Relaxed structures: Fe2CoPtNi2

In Fe2CoPtNi2, every Fe atom was replaced by Mn, Ru or W. Each began in the structure of Fe2CoPtNi2, and the atoms and the lattice relaxed within its symmetry.

Fe2CoPtNi2 (P4mm), spin-polarized, relaxed in LDA (our DFT code):
{"group": "P4mm", "cell": {"a": 2.544, "c": 10.412}, "sites": [["Co", "1b", 0.5, 0.5, 0.5129], ["Fe", "1a", 0, 0, 0.6738], ["Fe", "1a", 0, 0, 0.9934], ["Ni", "1b", 0.5, 0.5, 0.1517], ["Ni", "1b", 0.5, 0.5, 0.8332], ["Pt", "1a", 0, 0, 0.335]]}

Mn2CoPtNi2 (P4mm), spin-polarized, relaxed in LDA (our DFT code):
{"group": "P4mm", "cell": {"a": 2.873, "c": 8.237}, "sites": [["Co", "1b", 0.5, 0.5, 0.5289], ["Mn", "1a", 0, 0, 0.6665], ["Mn", "1a", 0, 0, 0.9972], ["Ni", "1b", 0.5, 0.5, 0.1409], ["Ni", "1b", 0.5, 0.5, 0.8329], ["Pt", "1a", 0, 0, 0.3336]]}

Mn2CoPtNi2 (P4mm), spin-polarized, relaxed in r2SCAN (our DFT code) (doubtful):
{"group": "P4mm", "cell": {"a": 2.88, "c": 9.112}, "sites": [["Co", "1b", 0.5, 0.5, 0.5109], ["Mn", "1a", 0, 0, 0.6711], ["Mn", "1a", 0, 0, 0.9965], ["Ni", "1b", 0.5, 0.5, 0.1498], ["Ni", "1b", 0.5, 0.5, 0.8347], ["Pt", "1a", 0, 0, 0.3369]]}

Ru2CoPtNi2 (P4mm), spin-polarized, relaxed in LDA (our DFT code):
{"group": "P4mm", "cell": {"a": 2.586, "c": 10.648}, "sites": [["Co", "1b", 0.5, 0.5, 0.508], ["Ni", "1b", 0.5, 0.5, 0.1602], ["Ni", "1b", 0.5, 0.5, 0.8339], ["Pt", "1a", 0, 0, 0.3348], ["Ru", "1a", 0, 0, 0.6642], ["Ru", "1a", 0, 0, 0.9988]]}

Ru2CoPtNi2 (P4mm), spin-polarized, relaxed in r2SCAN (our DFT code) (doubtful):
{"group": "P4mm", "cell": {"a": 2.638, "c": 10.757}, "sites": [["Co", "1b", 0.5, 0.5, 0.5071], ["Ni", "1b", 0.5, 0.5, 0.1581], ["Ni", "1b", 0.5, 0.5, 0.8342], ["Pt", "1a", 0, 0, 0.3324], ["Ru", "1a", 0, 0, 0.6698], ["Ru", "1a", 0, 0, 0.9983]]}

W2CoPtNi2 (P4mm), spin-polarized, relaxed in LDA (our DFT code):
{"group": "P4mm", "cell": {"a": 2.638, "c": 10.831}, "sites": [["Co", "1b", 0.5, 0.5, 0.5028], ["Ni", "1b", 0.5, 0.5, 0.1651], ["Ni", "1b", 0.5, 0.5, 0.833], ["Pt", "1a", 0, 0, 0.3345], ["W", "1a", 0, 0, 0.0017], ["W", "1a", 0, 0, 0.6629]]}

Ru2CoPtNi2 (P4mm), held on the lattice of Fe2CoPtNi2, spin-polarized, relaxed in PBEsol (VASP):
{"group": "P4mm", "cell": {"a": 2.569, "c": 10.559}, "sites": [["Co", "1b", 0.5, 0.5, 0.5073], ["Ni", "1b", 0.5, 0.5, 0.1607], ["Ni", "1b", 0.5, 0.5, 0.8337], ["Pt", "1a", 0, 0, 0.3348], ["Ru", "1a", 0, 0, 0.6647], ["Ru", "1a", 0, 0, 0.9988]]}

Ru2CoPtNi2 (P4mm), held on the lattice of Fe2CoPtNi2, spin-polarized, relaxed in LDA (our DFT code):
{"group": "P4mm", "cell": {"a": 2.544, "c": 10.411}, "sites": [["Co", "1b", 0.5, 0.5, 0.5075], ["Ni", "1b", 0.5, 0.5, 0.1606], ["Ni", "1b", 0.5, 0.5, 0.8339], ["Pt", "1a", 0, 0, 0.3345], ["Ru", "1a", 0, 0, 0.6648], ["Ru", "1a", 0, 0, 0.9987]]}

Ru2CoPtNi2 (P4mm), held on the lattice of Fe2CoPtNi2, spin-polarized, relaxed in r2SCAN (our DFT code) (doubtful):
{"group": "P4mm", "cell": {"a": 2.595, "c": 10.704}, "sites": [["Co", "1b", 0.5, 0.5, 0.506], ["Ni", "1b", 0.5, 0.5, 0.1592], ["Ni", "1b", 0.5, 0.5, 0.8342], ["Pt", "1a", 0, 0, 0.3332], ["Ru", "1a", 0, 0, 0.6687], ["Ru", "1a", 0, 0, 0.9988]]}
